Relaxed structures: ScNbO4

Films of ScNbO4 were cut with (010) or (110) faces. Each has the bulk's composition, and bare surfaces. Indices refer to the conventional cell of the ordered crystal (C2/c). The in-plane lattice was held at the bulk's, and all atoms relaxed.

ScNbO4 (C2/c), relaxed in HSE06:
{"group": "C2/c", "cell": {"a": 6.796, "b": 10.574, "c": 4.931, "beta": 132.27}, "sites": [["Nb", "4e", 0, 0.3909, 0.25], ["O", "8f", 0.1777, 0.2884, 0.1711], ["O", "8f", 0.2478, 0.0338, 0.2733], ["Sc", "4e", 0, 0.1294, 0.75]]}

ScNbO4 (C2/c), relaxed in r2SCAN+D3(BJ):
{"group": "C2/c", "cell": {"a": 6.86, "b": 10.491, "c": 4.945, "beta": 133.01}, "sites": [["Nb", "4e", 0, 0.3862, 0.25], ["O", "8f", 0.1845, 0.2853, 0.1777], ["O", "8f", 0.2463, 0.0326, 0.2777], ["Sc", "4e", 0, 0.128, 0.75]]}

The (010) surface of ScNbO4 (C2/c), 10.5 Å film, relaxed in HSE06:
24
Lattice="5.0415 -0.0122 0 -0.3378 4.9189 0 0 0 22.8098" pbc="T T F"
O 3.52 2.779 6.429
O 1.015 4.587 6.429
Sc -0.084 1.23 6.959
Nb 2.267 3.683 7.427
O 3.599 0.337 8.012
O 1.273 2.11 8.012
O 3.536 2.884 9.214
O 0.998 4.482 9.214
Sc 2.436 1.224 9.698
Nb -0.253 3.689 10.359
O 3.938 0.252 10.832
O 0.934 2.195 10.832
O 3.769 2.712 11.978
O 0.765 4.655 11.978
Nb -0.084 1.23 12.45
Sc 2.267 3.683 13.112
O 3.705 0.424 13.596
O 1.167 2.023 13.596
O 3.43 2.797 14.798
O 1.104 4.569 14.798
Nb 2.436 1.224 15.382
Sc -0.253 3.689 15.85
O 3.689 0.32 16.381
O 1.184 2.128 16.381

The (010) surface of ScNbO4 (C2/c), 10.5 Å film, relaxed in PBEsol:
24
Lattice="5.0245 0.0002 0 -0.3246 4.9217 0 0 0 22.8098" pbc="T T F"
O 3.527 2.776 6.44
O 1.011 4.607 6.44
Sc -0.081 1.23 6.971
Nb 2.269 3.691 7.447
O 3.594 0.35 8.034
O 1.268 2.111 8.034
O 3.522 2.892 9.206
O 1.016 4.491 9.206
Sc 2.431 1.231 9.706
Nb -0.243 3.691 10.355
O 3.917 0.265 10.838
O 0.945 2.196 10.838
O 3.755 2.726 11.971
O 0.783 4.657 11.971
Nb -0.081 1.23 12.455
Sc 2.269 3.691 13.104
O 3.684 0.431 13.604
O 1.178 2.03 13.604
O 3.432 2.81 14.776
O 1.106 4.572 14.776
Nb 2.431 1.231 15.363
Sc -0.243 3.691 15.839
O 3.689 0.315 16.37
O 1.173 2.146 16.37

The (010) surface of ScNbO4 (C2/c), 10.5 Å film, relaxed in r2SCAN:
24
Lattice="5.0416 0.0208 0 -0.3055 4.9451 0 0 0 22.8098" pbc="T T F"
O 3.549 2.804 6.419
O 1.034 4.635 6.419
Sc -0.076 1.236 6.966
Nb 2.292 3.719 7.425
O 3.603 0.353 8.014
O 1.286 2.14 8.014
O 3.557 2.911 9.202
O 1.026 4.528 9.202
Sc 2.444 1.247 9.695
Nb -0.229 3.709 10.343
O 3.933 0.283 10.834
O 0.956 2.211 10.834
O 3.78 2.755 11.976
O 0.803 4.683 11.976
Nb -0.076 1.236 12.466
Sc 2.292 3.719 13.114
O 3.71 0.438 13.608
O 1.179 2.055 13.608
O 3.45 2.825 14.796
O 1.133 4.613 14.796
Nb 2.444 1.247 15.384
Sc -0.229 3.709 15.844
O 3.702 0.331 16.391
O 1.187 2.162 16.391

The (010) surface of ScNbO4 (C2/c), 10.5 Å film, relaxed in r2SCAN+D3(BJ):
24
Lattice="5.0231 0.0347 0 -0.2907 4.9362 0 0 0 22.8098" pbc="T T F"
O 3.547 2.804 6.424
O 1.04 4.635 6.424
Sc -0.073 1.234 6.98
Nb 2.294 3.72 7.435
O 3.592 0.357 8.027
O 1.286 2.146 8.027
O 3.554 2.911 9.202
O 1.033 4.528 9.202
Sc 2.439 1.251 9.702
Nb -0.218 3.702 10.34
O 3.915 0.293 10.841
O 0.963 2.21 10.841
O 3.769 2.761 11.969
O 0.818 4.678 11.969
Nb -0.073 1.234 12.47
Sc 2.294 3.72 13.108
O 3.699 0.443 13.607
O 1.178 2.06 13.607
O 3.447 2.825 14.783
O 1.14 4.614 14.783
Nb 2.439 1.251 15.375
Sc -0.218 3.702 15.83
O 3.692 0.336 16.386
O 1.185 2.167 16.386

The (110) surface of ScNbO4 (C2/c), 9.0 Å film, relaxed in HSE06:
24
Lattice="4.9306 0.0057 0 -2.2932 5.8514 0 0 0 21.0969" pbc="T T F"
O 2.343 3.085 6.407
O 0.167 0.751 6.985
Sc -1.268 4.679 6.983
O 2.547 0.284 7.249
Nb 1.408 2.103 7.618
O 0.033 3.408 7.935
O 2.672 4.594 8.649
Nb 3.77 0.22 8.715
O 2.593 2.006 9.167
O 0.087 1.382 9.592
O 0.279 5.311 9.902
Sc -0.848 3.42 9.962
Sc 1.514 0.939 11.135
O -1.906 4.899 11.195
O 0.58 2.976 11.505
O 3.004 2.358 11.93
Nb 1.827 4.144 12.382
O 0.632 5.621 12.448
O 0.633 0.951 13.162
Nb -0.742 2.255 13.479
O 3.05 4.08 13.848
O 0.5 3.607 14.112
Sc -0.359 5.531 14.113
O 3.254 1.279 14.69

The (110) surface of ScNbO4 (C2/c), 9.0 Å film, relaxed in PBEsol:
24
Lattice="4.9324 -0.0001 0 -2.3009 5.8107 0 0 0 21.0969" pbc="T T F"
O 2.302 3.053 6.432
O 0.096 0.719 6.999
Sc -1.33 4.616 6.999
O 2.487 0.282 7.257
Nb 1.364 2.064 7.661
O -0.015 3.385 7.939
Nb 3.749 0.218 8.707
O 2.638 4.528 8.683
O 2.585 1.968 9.206
O 0.101 1.386 9.571
O 0.258 5.232 9.904
Sc -0.869 3.4 9.977
Sc 1.531 0.925 11.12
O -1.898 4.904 11.193
O 0.56 2.94 11.526
O 3.009 2.358 11.891
Nb 1.845 4.107 12.39
O 0.655 5.608 12.414
O 0.677 0.941 13.158
Nb -0.702 2.262 13.436
O 3.107 4.043 13.84
O 0.565 3.606 14.098
Sc -0.31 5.52 14.098
O 3.292 1.273 14.665

The (110) surface of ScNbO4 (C2/c), 9.0 Å film, relaxed in r2SCAN:
24
Lattice="4.9545 -0.009 0 -2.3216 5.851 0 0 0 21.0969" pbc="T T F"
O 2.344 3.069 6.401
O 0.157 0.737 6.98
Sc -1.296 4.661 6.976
O 2.551 0.271 7.246
Nb 1.399 2.093 7.631
O 0.015 3.404 7.935
Nb 3.783 0.189 8.713
O 2.664 4.553 8.65
O 2.588 1.978 9.194
O 0.08 1.38 9.588
O 0.261 5.276 9.911
Sc -0.875 3.409 9.977
Sc 1.532 0.942 11.12
O -1.926 4.926 11.186
O 0.577 2.971 11.509
O 3.024 2.364 11.902
Nb 1.828 4.153 12.384
O 0.626 5.64 12.447
O 0.642 0.947 13.162
Nb -0.742 2.258 13.466
O 3.06 4.071 13.85
O 0.499 3.614 14.117
Sc -0.369 5.541 14.121
O 3.267 1.274 14.696

The (110) surface of ScNbO4 (C2/c), 9.0 Å film, relaxed in r2SCAN+D3(BJ):
24
Lattice="4.9449 -0.0151 0 -2.3244 5.8218 0 0 0 21.0969" pbc="T T F"
O 2.334 3.048 6.396
O 0.152 0.732 6.982
Sc -1.301 4.634 6.973
O 2.545 0.268 7.25
Nb 1.393 2.082 7.638
O 0.01 3.389 7.936
O 2.65 4.513 8.65
Nb 3.775 0.177 8.715
O 2.579 1.958 9.204
O 0.081 1.374 9.585
O 0.256 5.238 9.919
Sc -0.882 3.389 9.982
Sc 1.532 0.938 11.115
O -1.93 4.91 11.178
O 0.569 2.953 11.512
O 3.016 2.353 11.893
Nb 1.82 4.134 12.382
O 0.62 5.621 12.447
O 0.64 0.937 13.16
Nb -0.743 2.244 13.459
O 3.05 4.043 13.847
O 0.498 3.594 14.115
Sc -0.374 5.515 14.124
O 3.261 1.264 14.701
